Relaxed structures: Au2InBi

A uniaxial stress strained Au2InBi along [100]. Positive strain is tensile. Indices refer to the conventional cell of the ordered crystal (Pmmm). On the cubic axes of the simpler crystal in which In and Bi aren't told apart, [100] is of the type <110>. The atoms and the rest of the lattice relaxed, so that the only stress is the imposed one.

Au2InBi (P4/mmm), relaxed in PBEsol (our DFT code):
{"group": "P4/mmm", "cell": {"a": 4.068, "c": 5.75}, "sites": [["Au", "1b", 0, 0, 0.5], ["Au", "1c", 0.5, 0.5, 0], ["Bi", "1d", 0.5, 0.5, 0.5], ["In", "1a", 0, 0, 0]]}

Au2InBi (P4/mmm), relaxed in LAK (VASP):
{"group": "P4/mmm", "cell": {"a": 4.272, "c": 6.014}, "sites": [["Au", "1b", 0, 0, 0.5], ["Au", "1c", 0.5, 0.5, 0], ["Bi", "1d", 0.5, 0.5, 0.5], ["In", "1a", 0, 0, 0]]}

Au2InBi (P4/mmm), relaxed in HSE06 (our DFT code) (doubtful: the k-mesh, or the interpolation on it, may be too coarse):
{"group": "P4/mmm", "cell": {"a": 4.101, "c": 5.848}, "sites": [["Au", "1b", 0, 0, 0.5], ["Au", "1c", 0.5, 0.5, 0], ["Bi", "1d", 0.5, 0.5, 0.5], ["In", "1a", 0, 0, 0]]}

Au2InBi (P4/mmm), relaxed in HSEsol (our DFT code) (doubtful: the k-mesh, or the interpolation on it, may be too coarse):
{"group": "P4/mmm", "cell": {"a": 4.046, "c": 5.776}, "sites": [["Au", "1b", 0, 0, 0.5], ["Au", "1c", 0.5, 0.5, 0], ["Bi", "1d", 0.5, 0.5, 0.5], ["In", "1a", 0, 0, 0]]}

Au2InBi (P4/mmm), -0.75% uniaxial strain along [100], relaxed in r2SCAN (our DFT code):
{"group": "Pmmm", "cell": {"a": 4.075, "b": 4.133, "c": 5.803}, "sites": [["Au", "1c", 0, 0, 0.5], ["Au", "1f", 0.5, 0.5, 0], ["Bi", "1h", 0.5, 0.5, 0.5], ["In", "1a", 0, 0, 0]]}

Au2InBi (P4/mmm), -0.75% uniaxial strain along [100], relaxed in PBEsol (our DFT code):
{"group": "Pmmm", "cell": {"a": 4.037, "b": 4.096, "c": 5.754}, "sites": [["Au", "1c", 0, 0, 0.5], ["Au", "1f", 0.5, 0.5, 0], ["Bi", "1h", 0.5, 0.5, 0.5], ["In", "1a", 0, 0, 0]]}

Au2InBi (P4/mmm), -0.75% uniaxial strain along [100], relaxed in HSE06 (our DFT code) (doubtful: the k-mesh, or the interpolation on it, may be too coarse):
{"group": "Pmmm", "cell": {"a": 4.07, "b": 4.135, "c": 5.861}, "sites": [["Au", "1c", 0, 0, 0.5], ["Au", "1f", 0.5, 0.5, 0], ["Bi", "1h", 0.5, 0.5, 0.5], ["In", "1a", 0, 0, 0]]}

Au2InBi (P4/mmm), -0.75% uniaxial strain along [100], relaxed in HSEsol (our DFT code) (doubtful: the k-mesh, or the interpolation on it, may be too coarse):
{"group": "Pmmm", "cell": {"a": 4.016, "b": 4.08, "c": 5.786}, "sites": [["Au", "1c", 0, 0, 0.5], ["Au", "1f", 0.5, 0.5, 0], ["Bi", "1h", 0.5, 0.5, 0.5], ["In", "1a", 0, 0, 0]]}

Au2InBi (P4/mmm), -1.5% uniaxial strain along [100], relaxed in r2SCAN (our DFT code):
{"group": "Pmmm", "cell": {"a": 4.044, "b": 4.163, "c": 5.805}, "sites": [["Au", "1c", 0, 0, 0.5], ["Au", "1f", 0.5, 0.5, 0], ["Bi", "1h", 0.5, 0.5, 0.5], ["In", "1a", 0, 0, 0]]}

Au2InBi (P4/mmm), -1.5% uniaxial strain along [100], relaxed in PBEsol (our DFT code):
{"group": "Pmmm", "cell": {"a": 4.007, "b": 4.128, "c": 5.754}, "sites": [["Au", "1c", 0, 0, 0.5], ["Au", "1f", 0.5, 0.5, 0], ["Bi", "1h", 0.5, 0.5, 0.5], ["In", "1a", 0, 0, 0]]}

Au2InBi (P4/mmm), -1.5% uniaxial strain along [100], relaxed in HSE06 (our DFT code) (doubtful: the k-mesh, or the interpolation on it, may be too coarse):
{"group": "Pmmm", "cell": {"a": 4.04, "b": 4.161, "c": 5.877}, "sites": [["Au", "1c", 0, 0, 0.5], ["Au", "1f", 0.5, 0.5, 0], ["Bi", "1h", 0.5, 0.5, 0.5], ["In", "1a", 0, 0, 0]]}

Au2InBi (P4/mmm), -1.5% uniaxial strain along [100], relaxed in HSEsol (our DFT code) (doubtful: the k-mesh, or the interpolation on it, may be too coarse):
{"group": "Pmmm", "cell": {"a": 3.985, "b": 4.11, "c": 5.8}, "sites": [["Au", "1c", 0, 0, 0.5], ["Au", "1f", 0.5, 0.5, 0], ["Bi", "1h", 0.5, 0.5, 0.5], ["In", "1a", 0, 0, 0]]}

Au2InBi (P4/mmm), -2.25% uniaxial strain along [100], relaxed in r2SCAN (our DFT code):
{"group": "Pmmm", "cell": {"a": 4.013, "b": 4.191, "c": 5.811}, "sites": [["Au", "1c", 0, 0, 0.5], ["Au", "1f", 0.5, 0.5, 0], ["Bi", "1h", 0.5, 0.5, 0.5], ["In", "1a", 0, 0, 0]]}

Au2InBi (P4/mmm), -2.25% uniaxial strain along [100], relaxed in PBEsol (our DFT code):
{"group": "Pmmm", "cell": {"a": 3.976, "b": 4.157, "c": 5.758}, "sites": [["Au", "1c", 0, 0, 0.5], ["Au", "1f", 0.5, 0.5, 0], ["Bi", "1h", 0.5, 0.5, 0.5], ["In", "1a", 0, 0, 0]]}

Au2InBi (P4/mmm), -2.25% uniaxial strain along [100], relaxed in LAK (VASP):
{"group": "Pmmm", "cell": {"a": 4.176, "b": 4.35, "c": 6.026}, "sites": [["Au", "1c", 0, 0, 0.5], ["Au", "1f", 0.5, 0.5, 0], ["Bi", "1h", 0.5, 0.5, 0.5], ["In", "1a", 0, 0, 0]]}

Au2InBi (P4/mmm), -2.25% uniaxial strain along [100], relaxed in HSE06 (our DFT code) (doubtful: the k-mesh, or the interpolation on it, may be too coarse):
{"group": "Pmmm", "cell": {"a": 4.009, "b": 4.188, "c": 5.884}, "sites": [["Au", "1c", 0, 0, 0.5], ["Au", "1f", 0.5, 0.5, 0], ["Bi", "1h", 0.5, 0.5, 0.5], ["In", "1a", 0, 0, 0]]}

Au2InBi (P4/mmm), -2.25% uniaxial strain along [100], relaxed in HSEsol (our DFT code) (doubtful: the k-mesh, or the interpolation on it, may be too coarse):
{"group": "Pmmm", "cell": {"a": 3.955, "b": 4.139, "c": 5.806}, "sites": [["Au", "1c", 0, 0, 0.5], ["Au", "1f", 0.5, 0.5, 0], ["Bi", "1h", 0.5, 0.5, 0.5], ["In", "1a", 0, 0, 0]]}

Au2InBi (P4/mmm), -2.25% uniaxial strain along [100], other dimensions held, relaxed in r2SCAN (our DFT code):
{"group": "Pmmm", "cell": {"a": 4.013, "b": 4.106, "c": 5.802}, "sites": [["Au", "1c", 0, 0, 0.5], ["Au", "1f", 0.5, 0.5, 0], ["Bi", "1h", 0.5, 0.5, 0.5], ["In", "1a", 0, 0, 0]]}

Au2InBi (P4/mmm), -2.25% uniaxial strain along [100], other dimensions held, relaxed in PBEsol (our DFT code):
{"group": "Pmmm", "cell": {"a": 3.976, "b": 4.069, "c": 5.75}, "sites": [["Au", "1c", 0, 0, 0.5], ["Au", "1f", 0.5, 0.5, 0], ["Bi", "1h", 0.5, 0.5, 0.5], ["In", "1a", 0, 0, 0]]}

Au2InBi (P4/mmm), -2.25% uniaxial strain along [100], other dimensions held, relaxed in HSE06 (our DFT code) (doubtful: the k-mesh, or the interpolation on it, may be too coarse):
{"group": "Pmmm", "cell": {"a": 4.009, "b": 4.101, "c": 5.847}, "sites": [["Au", "1c", 0, 0, 0.5], ["Au", "1f", 0.5, 0.5, 0], ["Bi", "1h", 0.5, 0.5, 0.5], ["In", "1a", 0, 0, 0]]}

Au2InBi (P4/mmm), -2.25% uniaxial strain along [100], other dimensions held, relaxed in HSEsol (our DFT code) (doubtful: the k-mesh, or the interpolation on it, may be too coarse):
{"group": "Pmmm", "cell": {"a": 3.955, "b": 4.046, "c": 5.775}, "sites": [["Au", "1c", 0, 0, 0.5], ["Au", "1f", 0.5, 0.5, 0], ["Bi", "1h", 0.5, 0.5, 0.5], ["In", "1a", 0, 0, 0]]}
